Zr3TaMn8 (R3m)

The starting structure is a calculated one, made by putting other elements into a structure from the Materials Project or the Crystallography Open Database and relaxing it with the learned potential PET-OMat.

Method
We optimised the atoms and lattice with plane-wave PBEsol in VASP, keeping the symmetry. We then ran r2SCAN (VASP) on the result.

Computing times, on virtual CPUs of a shared AMD EPYC server
Method | k-points | One run
PBEsol (VASP) | 7×7×7 | 4.2 min on 16 CPUs
r2SCAN (VASP) | 7×7×7 | 9.6 min on 16 CPUs
One run is the wall time to compute the 12-atom cell from scratch, at fixed geometry with those k-points, plus any analysis of its bands, orbitals and charges, which differs between methods.

The formation energy's elemental references include antiferromagnetic fcc Mn. The density of states is a broadened average over interpolated bands, and can be 20% or more from the value at the Fermi level itself. The spins were started parallel.

Properties
Method | Formation energy (eV/atom) | Spin moment per atom (μB) | Volume per atom (Å³) | Density of states within 0.4 eV of E_F (states/eV per atom)
PBEsol | −0.227 | 0.47 | 13.56 | 1.28
r2SCAN | n/a | 0.83 | n/a | 0.92

It has no band gap in PBEsol, and the states at the Fermi level are mainly Mn d.

Structure
The crystal is trigonal (R3m). Its primitive cell in POSCAR format:
Zr3TaMn8
1.0
-4.8624 0 0
2.4312 -4.211 0
2.4312 1.4037 7.9466
Mn Zr Ta
8 3 1
Direct
0.3744 0.6872 0.0616
0.3739 0.187 0.5609
0.3709 0.9361 0.3069
0.8721 0.9361 0.3069
0.3709 0.4348 0.3069
0.3774 0.4374 0.8148
0.8748 0.4374 0.8148
0.3774 0.94 0.8148
0.9997 0.9999 0.9996
0.7488 0.8744 0.6232
0.9979 0.499 0.4969
0.7491 0.3746 0.1237